Relaxed structures: NaBiSn2O6

In NaBiSn2O6, every Sn atom was replaced by Ti or Pb. Each began in the structure of NaBiSn2O6, and the atoms and the lattice relaxed within its symmetry.

NaBiSn2O6 (Cmm2), unstable to distortion according to a learned potential, relaxed in BLYP (VASP):
{"group": "Cmm2", "cell": {"a": 8.289, "b": 8.316, "c": 4.194}, "sites": [["Bi", "2b", 0, 0.5, 0.3915], ["Na", "2a", 0, 0, 0.425], ["O", "4c", 0.25, 0.25, 0.5264], ["O", "4d", 0.2473, 0, 0.0901], ["O", "4e", 0, 0.2835, 0.0561], ["Sn", "4c", 0.25, 0.25, 0.0091]]}

NaBiPb2O6 (P4mm), unstable to distortion according to a learned potential, relaxed in PBEsol (GPAW):
{"group": "P4mm", "cell": {"a": 5.523, "c": 5.166}, "sites": [["Bi", "1b", 0.5, 0.5, 0.3604], ["Na", "1a", 0, 0, 0.3789], ["O", "2c", 0, 0.5, 0.5498], ["O", "4d", 0.2588, 0.2588, 0.1155], ["Pb", "2c", 0, 0.5, 0.9395]]}

NaBiPb2O6 (started in P4mm), unstable to distortion according to a learned potential, relaxed in BLYP (VASP):
{"group": "Cmm2", "cell": {"a": 8.05, "b": 8.06, "c": 5.502}, "sites": [["Bi", "2b", 0, 0.5, 0.3449], ["Na", "2a", 0, 0, 0.3613], ["O", "4c", 0.25, 0.25, 0.5632], ["O", "4d", 0.2406, 0.5, 0.1163], ["O", "4e", 0, 0.2588, 0.1172], ["Pb", "4c", 0.25, 0.25, 0.9404]]}

NaBiTi2O6 (Cmm2), held on the lattice of NaBiSn2O6, relaxed in PBEsol (GPAW):
{"group": "Cmm2", "cell": {"a": 8.075, "b": 8.117, "c": 4.08}, "sites": [["Bi", "2b", 0, 0.5, 0.3686], ["Na", "2a", 0, 0, 0.4118], ["O", "4c", 0.25, 0.25, 0.565], ["O", "4d", 0.2384, 0.5, 0.071], ["O", "4e", 0, 0.2611, 0.0724], ["Ti", "4c", 0.25, 0.25, 0.9913]]}

NaBiTi2O6 (Cmm2), held on the lattice of NaBiSn2O6, relaxed in BLYP (VASP):
{"group": "Cmm2", "cell": {"a": 8.288, "b": 8.316, "c": 4.194}, "sites": [["Bi", "2b", 0, 0.5, 0.3603], ["Na", "2a", 0, 0, 0.3826], ["O", "4c", 0.25, 0.25, 0.5768], ["O", "4d", 0.2389, 0.5, 0.075], ["O", "4e", 0, 0.2608, 0.0758], ["Ti", "4c", 0.25, 0.25, 0.9909]]}
